Computed properties of CoNiV4Se8 (P-1)

This crystal was built from NiV2Se4 (C2/m) by replacing 50% of the Ni by Co in an ordered pattern.

Method
The geometry is from r2SCAN (VASP, 500 eV cutoff) under symmetry constraints. Single-point runs followed with BEEF-vdW (VASP). Values from PBEsol (VASP) and the machine-learned potential MACE-MPA-0 follow a separate relaxation.

Computing times, on virtual CPUs of a shared Intel Xeon server
Method | k-points | One run
r2SCAN (VASP) | 6×5×6 | not given
r2SCAN (GPAW) | 6×5×6 | 17 min on 8 CPUs
PBEsol (VASP) | 6×5×6 | not given
BEEF-vdW (VASP) | 6×5×6 | not given
MACE-MPA-0 | n/a | under 1 s on 1 CPU
PBEsol+DMFT (w2dynamics) | 6×6×6 | not given
One run is the wall time to compute the 14-atom cell from scratch, at fixed geometry with those k-points, plus any analysis of its bands, orbitals and charges, which differs between methods. DMFT's k-points and times are for primitive cells, which can have fewer atoms, and one run covers its bands and all the iterations of its loop.

The properties listed below are for a state with no moment on Co or Ni. BEEF-vdW is a GGA with nonlocal correlation for dispersion forces, fitted with surface chemistry in mind. The density of states is a broadened average over interpolated bands, and can be 20% or more from the value at the Fermi level itself. The k-mesh alone can make changes of about 3% in the density of states, so its trend here is hardly resolved. A review of the runs doubts the density of states, as the average over energy may be far from the value at the Fermi level itself, and can even change the other way.

Properties
Property | Method and value
Formation energy (eV/atom) | r2SCAN gives −0.672, PBEsol gives −0.653, MACE-MPA-0 gives −0.587
Volume per atom (Å³) | r2SCAN gives 17.01, PBEsol gives 16.21, MACE-MPA-0 gives 17.51
Bulk modulus (GPa) | MACE-MPA-0 gives 67
Density of states within 0.4 eV of E_F (states/eV per atom) | r2SCAN gives 0.70, PBEsol gives 0.75, BEEF-vdW gives 0.79

It has no band gap in r2SCAN. Dynamical mean-field theory (PBEsol+DMFT in w2dynamics; U = 7.3 eV and J = 0.88 eV on Co d; U = 8.5 eV and J = 0.93 eV on Ni d; U = 4.9 eV and J = 0.64 eV on V d; a static U of 3 eV on Se p) describes the paramagnet at 600 K. Such results depend on U and J, and some true Mott insulators stay metals. The paramagnet is a Fermi liquid. It has a mass enhancement of 1.8 and no large unscreened d moment.

Stability
At 0 K, MACE-MPA-0 finds no imaginary vibration at the zone centre.

Structure
data_CoNiV4Se8
_symmetry_space_group_name_H-M 'P-1'
_symmetry_Int_Tables_number 2
_cell_length_a 6.639
_cell_length_b 6.776
_cell_length_c 6.787
_cell_angle_alpha 104.41
_cell_angle_beta 116.99
_cell_angle_gamma 104.86
loop_
_atom_site_label
_atom_site_fract_x
_atom_site_fract_y
_atom_site_fract_z
V1 0.8033 0.0311 0.3163
V2 0.1931 0.4707 0.6832
Co1 0 0 0
Ni1 0 0.5 0
Se1 0.2332 0.1695 0.4423
Se2 0.238 0.6708 0.4463
Se3 0.2923 0.8317 0.0214
Se4 0.2952 0.3248 0.0197